Relaxed structures from a DFT study of O on Sb's site in AlSb (F-43m); O relaxed off the site

They can include metastable forms, forms that only their symmetry keeps from distorting, and reference structures, such as a clean host or a free molecule. Many lattices were held, and may come from another functional.

A supercell with the defect (32 Al, 1 O and 31 Sb atoms, charge -1), relaxed in r2SCAN:
64
Lattice="0 12.3673 0 -12.3673 0 0 0 0 12.3673" pbc="T T T"
Al -3.041 3.069 0.018
Al -6.265 6.043 0.03
Al -11.892 0.03 0.233
Al -10.221 2.712 0.945
O -10.508 0.81 1.234
Sb -4.645 1.533 1.523
Sb -7.936 4.455 1.532
Sb -1.597 4.727 1.547
Sb -10.815 7.704 1.536
Sb -4.677 7.726 1.513
Sb -7.705 10.812 1.451
Sb -1.419 10.881 1.53
Al -9.509 0.031 2.618
Al -12.116 3.283 2.839
Al -3.005 0.062 3.057
Al -6.241 3.075 3.062
Al -9.235 6.185 3.104
Al -3.153 6.211 3.116
Al -0.007 9.238 3.095
Al -6.171 9.32 3.075
Sb -7.901 1.483 4.447
Sb -1.379 1.674 4.471
Sb -10.81 10.881 4.509
Sb -4.675 4.607 4.633
Sb -7.699 7.759 4.629
Sb -4.59 10.873 4.594
Sb -10.821 4.727 4.687
Sb -1.571 7.729 4.665
Al -6.227 0.018 6.091
Al -12.335 0.062 6.097
Al -9.294 3.07 6.134
Al -3.033 3.084 6.123
Al -9.271 9.311 6.141
Al -6.204 6.164 6.194
Al -0.022 6.209 6.245
Al -3.096 9.313 6.19
Sb -10.801 1.533 7.736
Sb -4.615 1.538 7.707
Sb -7.736 4.578 7.731
Sb -4.626 7.714 7.713
Sb -7.704 10.825 7.701
Sb -1.5 10.873 7.685
Sb -1.544 4.609 7.765
Sb -10.787 7.725 7.769
Al -9.17 0.046 9.296
Al -3 0.018 9.319
Al -6.243 3.004 9.336
Al -12.34 3.076 9.332
Al -3.108 6.165 9.291
Al -12.349 9.317 9.263
Al -6.17 9.253 9.259
Al -9.304 6.042 9.359
Sb -4.637 4.578 10.829
Sb -7.702 7.646 10.795
Sb -1.541 7.757 10.787
Sb -10.726 10.812 10.797
Sb -4.61 10.824 10.794
Sb -1.354 1.481 10.993
Sb -7.899 1.655 10.992
Sb -10.807 4.454 11.028
Al -6.204 0.044 12.26
Al -0.016 6.184 12.324
Al -9.236 9.202 12.328
Al -3.051 9.31 12.359

A supercell with the defect (108 Al, 1 O and 107 Sb atoms, charge -1), relaxed in r2SCAN:
216
Lattice="0 18.5509 0 -18.5509 0 0 0 0 18.5509" pbc="T T T"
Al -6.166 0.016 0.011
Al -3.022 3.092 0.031
Al -12.51 6.042 0.042
Al -6.173 6.16 0.008
Al -15.476 9.249 0.014
Al -9.307 9.219 0.01
Al -3.102 9.288 0.004
Al -18.545 12.349 0
Al -6.179 12.395 0.005
Al -3.008 15.525 0.014
Al -18.069 0.041 0.24
Al -16.382 2.711 0.921
O -16.682 0.811 1.223
Sb -10.867 1.533 1.525
Sb -14.149 4.458 1.546
Sb -7.737 4.616 1.538
Sb -10.893 7.648 1.533
Sb -4.664 7.753 1.549
Sb -13.912 10.8 1.542
Sb -7.756 10.824 1.529
Sb -16.995 13.896 1.531
Sb -10.833 13.925 1.529
Sb -4.601 13.958 1.538
Sb -13.902 16.984 1.463
Sb -7.728 17.022 1.544
Sb -1.401 17.09 1.543
Sb -4.609 1.555 1.554
Sb -1.586 4.729 1.569
Sb -17.022 7.719 1.568
Sb -1.556 10.825 1.559
Al -15.699 0.04 2.608
Al -18.274 3.268 2.815
Al -9.3 0.015 3.067
Al -2.994 0.058 3.085
Al -12.442 3.089 3.06
Al -6.176 3.093 3.09
Al -15.435 6.194 3.12
Al -9.3 6.155 3.08
Al -3.129 6.229 3.121
Al -12.354 9.268 3.091
Al -6.215 9.289 3.094
Al -0.005 9.278 3.103
Al -15.463 12.348 3.082
Al -9.275 12.394 3.082
Al -3.106 12.372 3.096
Al -0.005 15.428 3.093
Al -12.392 15.469 3.073
Al -6.155 15.497 3.086
Sb -14.119 1.502 4.421
Sb -1.369 1.685 4.463
Sb -17 17.084 4.489
Sb -7.737 1.543 4.621
Sb -10.859 4.611 4.616
Sb -7.753 7.715 4.627
Sb -10.811 10.834 4.628
Sb -4.663 10.834 4.646
Sb -13.923 13.909 4.616
Sb -7.722 13.948 4.626
Sb -1.553 13.898 4.648
Sb -10.85 17.018 4.613
Sb -4.583 17.05 4.611
Sb -17.027 4.73 4.678
Sb -4.65 4.65 4.65
Sb -13.902 7.756 4.653
Sb -1.57 7.763 4.664
Sb -17.011 10.824 4.654
Al -12.496 0.019 6.057
Al -18.542 0.052 6.083
Al -15.488 3.092 6.115
Al -3.003 3.107 6.098
Al -15.471 15.517 6.095
Al -6.156 0.021 6.16
Al -9.298 3.082 6.164
Al -12.374 6.174 6.176
Al -6.206 6.182 6.198
Al -0.029 6.229 6.222
Al -15.458 9.286 6.199
Al -9.283 9.27 6.182
Al -3.117 9.297 6.208
Al -12.369 12.375 6.175
Al -6.196 12.392 6.189
Al -0.003 12.37 6.201
Al -9.283 15.49 6.168
Al -3.082 15.479 6.175
Sb -10.891 1.527 7.656
Sb -17.011 1.551 7.697
Sb -4.584 1.575 7.677
Sb -13.93 4.613 7.698
Sb -7.75 4.619 7.733
Sb -1.556 4.651 7.745
Sb -10.826 7.713 7.731
Sb -13.91 10.836 7.741
Sb -7.732 10.82 7.728
Sb -10.814 13.924 7.714
Sb -4.634 13.937 7.728
Sb -16.996 13.956 7.695
Sb -13.936 17.013 7.695
Sb -7.716 17.028 7.708
Sb -1.516 17.047 7.677
Sb -4.656 7.73 7.751
Sb -17.008 7.753 7.757
Sb -1.555 10.831 7.757
Al -9.293 0.016 9.233
Al -3.066 0.02 9.248
Al -12.371 15.473 9.248
Al -15.47 0.011 9.253
Al -18.547 3.089 9.265
Al -12.381 3.081 9.256
Al -6.164 3.085 9.259
Al -15.467 6.16 9.266
Al -9.288 6.167 9.291
Al -3.106 6.181 9.3
Al -12.377 9.258 9.278
Al -6.195 9.28 9.296
Al -0.005 9.287 9.309
Al -15.463 12.392 9.271
Al -9.282 12.364 9.269
Al -3.098 12.391 9.29
Al -18.543 15.496 9.25
Al -6.182 15.48 9.272
Sb -13.916 1.533 10.814
Sb -7.728 1.544 10.818
Sb -1.534 1.549 10.83
Sb -17.002 4.617 10.827
Sb -10.84 4.615 10.831
Sb -4.646 4.625 10.849
Sb -13.919 7.697 10.825
Sb -7.739 7.717 10.836
Sb -1.544 7.718 10.85
Sb -16.992 10.825 10.847
Sb -10.823 10.805 10.816
Sb -4.636 10.826 10.837
Sb -13.908 13.93 10.818
Sb -7.717 13.907 10.806
Sb -1.535 13.948 10.815
Sb -17.004 17.024 10.821
Sb -10.808 17.006 10.797
Sb -4.617 17.028 10.805
Al -9.262 15.455 12.349
Al -18.53 0.019 12.39
Al -6.144 0.015 12.382
Al -15.461 3.07 12.385
Al -9.295 3.073 12.39
Al -3.077 3.086 12.393
Al -12.394 6.146 12.398
Al -18.546 6.155 12.39
Al -6.198 6.173 12.392
Al -15.47 9.221 12.395
Al -9.288 9.26 12.38
Al -3.092 9.275 12.386
Al -18.544 12.395 12.368
Al -12.371 12.354 12.358
Al -6.183 12.371 12.379
Al -15.453 15.478 12.368
Al -3.079 15.491 12.374
Al -12.352 18.545 12.357
Sb -7.741 4.617 13.938
Sb -10.831 7.702 13.923
Sb -4.642 7.722 13.932
Sb -13.911 10.788 13.908
Sb -7.728 10.807 13.918
Sb -1.539 10.841 13.911
Sb -16.991 13.929 13.924
Sb -10.806 13.897 13.895
Sb -4.628 13.931 13.911
Sb -13.894 17.009 13.907
Sb -7.709 17.006 13.896
Sb -1.526 17.022 13.939
Sb -16.988 1.536 13.956
Sb -10.864 1.545 13.952
Sb -4.569 1.528 13.98
Sb -13.934 4.599 13.963
Sb -1.529 4.613 13.953
Sb -16.996 7.65 13.978
Al 0 9.269 15.444
Al -15.459 12.338 15.444
Al -12.351 15.446 15.437
Al -9.272 18.542 15.44
Al -15.367 0.035 15.504
Al -18.522 3.091 15.533
Al -6.167 3.08 15.476
Al -9.31 6.146 15.489
Al -3.086 6.176 15.472
Al -12.387 9.232 15.477
Al -6.19 9.266 15.479
Al -9.27 12.358 15.464
Al -3.087 12.383 15.465
Al -18.537 15.473 15.48
Al -6.162 15.48 15.465
Al -2.968 0.022 15.586
Al -12.488 2.998 15.573
Al -15.505 6.044 15.596
Sb -7.73 1.531 17.004
Sb -10.88 4.596 17.021
Sb -4.606 4.61 17.024
Sb -13.942 7.681 17.031
Sb -7.735 7.697 17.013
Sb -1.559 7.758 16.997
Sb -17.004 10.801 17
Sb -10.817 10.788 17.002
Sb -4.645 10.84 17.009
Sb -13.878 13.858 16.967
Sb -7.726 13.931 17.001
Sb -1.529 13.919 17.017
Sb -16.927 16.986 16.991
Sb -10.819 17.003 16.982
Sb -4.607 17.02 17.028
Sb -1.331 1.503 17.21
Sb -14.131 1.642 17.222
Sb -17.005 4.459 17.238
Al -12.414 0.032 18.454
Al -9.299 3.07 18.549
Al -0.026 6.195 18.529
Al -12.355 12.337 18.547
Al -15.417 15.394 18.504
Al -9.277 15.477 18.544

A supercell with the defect (32 Al, 1 O and 31 Sb atoms, charge -1), relaxed in HSE06 with r2SCAN's correction to the forces for the k-mesh:
64
Lattice="0 12.3073 0 -12.3073 0 0 0 0 12.3073" pbc="T T T"
Al -3.038 3.057 0.028
Al -6.244 6.013 0.036
Al -3.049 9.262 0.004
Al -11.856 0.029 0.238
Al -10.182 2.719 0.947
O -10.473 0.814 1.236
Sb -4.634 1.53 1.529
Sb -7.909 4.433 1.529
Sb -1.601 4.707 1.549
Sb -10.776 7.671 1.54
Sb -4.67 7.689 1.517
Sb -7.68 10.763 1.458
Sb -1.429 10.828 1.536
Al -9.473 0.032 2.62
Al -12.075 3.271 2.842
Al -3.003 0.064 3.054
Al -6.222 3.065 3.057
Al -9.202 6.155 3.096
Al -3.148 6.184 3.109
Al -0.019 9.196 3.092
Al -6.154 9.275 3.071
Sb -7.874 1.479 4.433
Sb -1.388 1.665 4.465
Sb -10.769 10.828 4.499
Sb -4.66 4.588 4.62
Sb -7.673 7.719 4.616
Sb -4.581 10.82 4.581
Sb -10.78 4.705 4.675
Sb -1.574 7.692 4.655
Al -6.209 0.018 6.072
Al -12.286 0.062 6.078
Al -9.259 3.057 6.112
Al -3.032 3.068 6.107
Al -9.238 9.263 6.123
Al -6.179 6.138 6.174
Al -0.03 6.181 6.228
Al -3.092 9.27 6.169
Sb -10.759 1.528 7.706
Sb -4.607 1.531 7.684
Sb -7.706 4.556 7.698
Sb -1.545 4.585 7.737
Sb -10.745 7.687 7.749
Sb -4.615 7.683 7.688
Sb -7.682 10.772 7.674
Sb -1.504 10.819 7.659
Al -6.152 9.213 9.227
Al -12.301 9.273 9.231
Al -9.138 0.048 9.26
Al -2.996 0.018 9.286
Al -6.224 2.99 9.3
Al -12.289 3.061 9.296
Al -9.264 6.012 9.323
Al -3.101 6.137 9.252
Sb -1.544 7.717 10.745
Sb -4.623 4.556 10.782
Sb -7.677 7.612 10.757
Sb -10.688 10.761 10.755
Sb -4.601 10.773 10.758
Sb -7.871 1.647 10.945
Sb -1.358 1.479 10.952
Sb -10.762 4.432 10.983
Al -6.186 0.049 12.214
Al -0.024 6.153 12.274
Al -9.204 9.162 12.28

A supercell with the defect (32 Al, 1 O and 31 Sb atoms, charge -1), relaxed in PBEsol with r2SCAN's correction to the forces for the k-mesh:
64
Lattice="0 12.3379 0 -12.3379 0 0 0 0 12.3379" pbc="T T T"
Al -3.041 3.057 0.03
Al -6.253 6.036 0.044
Al -3.063 9.297 0.003
Al -11.886 0.023 0.243
Al -10.092 2.662 0.836
O -10.482 0.779 1.227
Sb -4.646 1.534 1.544
Sb -7.925 4.453 1.519
Sb -10.804 7.684 1.544
Sb -4.667 7.705 1.52
Sb -7.699 10.771 1.476
Sb -1.436 10.857 1.537
Sb -1.581 4.695 1.558
Al -9.498 0.025 2.631
Al -12.024 3.233 2.767
Al -3 0.072 3.073
Al -6.24 3.081 3.066
Al -9.223 6.168 3.105
Al -3.142 6.186 3.117
Al -0.019 9.217 3.097
Al -6.156 9.289 3.09
Sb -7.898 1.477 4.438
Sb -1.369 1.699 4.455
Sb -10.796 10.857 4.514
Sb -4.672 4.602 4.636
Sb -7.694 7.74 4.637
Sb -4.591 10.856 4.598
Sb -10.812 4.692 4.665
Sb -1.579 7.71 4.666
Al -6.229 0.031 6.092
Al -12.327 0.07 6.084
Al -9.283 3.058 6.124
Al -3.04 3.071 6.123
Al -9.262 9.299 6.143
Al -6.194 6.157 6.197
Al -0.032 6.183 6.228
Al -3.1 9.298 6.185
Sb -10.796 1.534 7.728
Sb -4.642 1.551 7.729
Sb -7.733 4.57 7.718
Sb -4.634 7.719 7.712
Sb -7.711 10.823 7.709
Sb -1.514 10.856 7.677
Sb -1.557 4.601 7.757
Sb -10.773 7.704 7.753
Al -0.006 9.287 9.24
Al -3.006 0.031 9.315
Al -9.19 0.055 9.304
Al -12.322 3.079 9.321
Al -9.295 6.036 9.337
Al -3.122 6.157 9.274
Al -6.175 9.253 9.256
Al -6.277 3.014 9.36
Sb -4.636 4.568 10.819
Sb -7.691 7.63 10.777
Sb -1.558 7.738 10.772
Sb -10.731 10.771 10.782
Sb -4.627 10.823 10.792
Sb -1.352 1.477 10.984
Sb -7.954 1.667 11.039
Sb -10.772 4.45 11.005
Al -6.22 0.055 12.274
Al -0.024 6.165 12.299
Al -9.227 9.177 12.31
